Mg2V2S5O (C2)

This crystal was derived from MgVO3 (Cmc21) by replacing 83.3% of the O by S in an ordered pattern.

We optimised the atoms and lattice with plane-wave HSE06 in our DFT code, keeping the symmetry. We then ran G0W0@HSE06 (VASP) on the result. For comparison we relaxed it with r2SCAN (our DFT code).

Computing times, on virtual CPUs of a shared AMD EPYC server
Method | k-points | One run
HSE06 (our DFT code) | 3×3×3 | 1.7 min on 2 CPUs
r2SCAN (our DFT code) | 5×5×5 | 3.3 min on 1 CPU
G0W0@HSE06 (VASP) | 2×2×2 | not given
evGW0@r2SCAN (VASP) | 2×2×2 | not given
PBEsol+DMFT (w2dynamics) | 6×6×6 | not given
One run is the wall time to compute the 10-atom cell from scratch, at fixed geometry with those k-points, plus any analysis of its bands, orbitals and charges, which differs between methods. Semilocal runs correct the energies, forces and stresses of HSE06 (our DFT code) for a coarse k-mesh, and a single run's time leaves them out. DMFT's k-points and times are for primitive cells, which can have fewer atoms, and one run covers its bands and all the iterations of its loop.

A machine-learned potential finds that this structure, once disturbed, distorts and gains at least 37 meV per atom. The G0W0@HSE06 gap is rough, as its basis and k-mesh aren't fully converged. The formation energy's elemental references include the S8 molecule. The HSE06 k-mesh is coarse, which can put its gap about 0.05 eV off. Bulk Mg2V2S5O was computed with parallel spins. At its relaxed geometry under PBEsol, the lower of two antiparallel starts ends within 15 meV per magnetic atom, so the true order is left open.

The crystal is monoclinic, C2 (No. 5), with a = 12.553 Å, b = 6.222 Å, c = 6.057 Å, β = 90.5°. Its sites are S 4c (0.2730, 0.950, 0.196), 2b (0, 0.705, 1/2), 2a (0, 0.763, 0), 2b (0, 0.228, 1/2); O 2a (0, 0.292, 0); Mg 4c (0.0898, 0.075, 0.180); V 4c (0.0618, 0.482, 0.769).

Property | Method and value
Band gap (eV) | HSE06 gives 1.93, G0W0@HSE06 gives 2.51, r2SCAN gives 0.85
Formation energy (eV/atom) | HSE06 gives −1.314, r2SCAN gives −1.325
Spin moment per atom (μB) | HSE06 gives 0.20, r2SCAN gives 0.20
Volume per atom (Å³) | HSE06 gives 23.65, r2SCAN gives 23.65

The self-consistent evGW0@r2SCAN in the program VASP gives a band gap of 1.63 eV. PBEsol in our DFT code disagrees on the band gap, giving 0.21 eV. r2SCAN+rVV10 in our DFT code has no result, as it relaxes the crystal to another structure. Dynamical mean-field theory (PBEsol+DMFT in w2dynamics; U = 5.8 eV and J = 0.64 eV on V d; a static U of 8 eV on O p and 3 eV on S p) describes the paramagnet at 600 K. Such results depend on U and J, and a gap is typically 0.6 eV off. The paramagnet is an insulator, whose states are 86% V d just below the gap and 68% just above. It has a gap of about 0.3 eV and unscreened d moments of up to 1.1 μB.

At 0 K, HSE06 finds it unstable, with imaginary vibration at the zone centre (down to 72i cm⁻¹).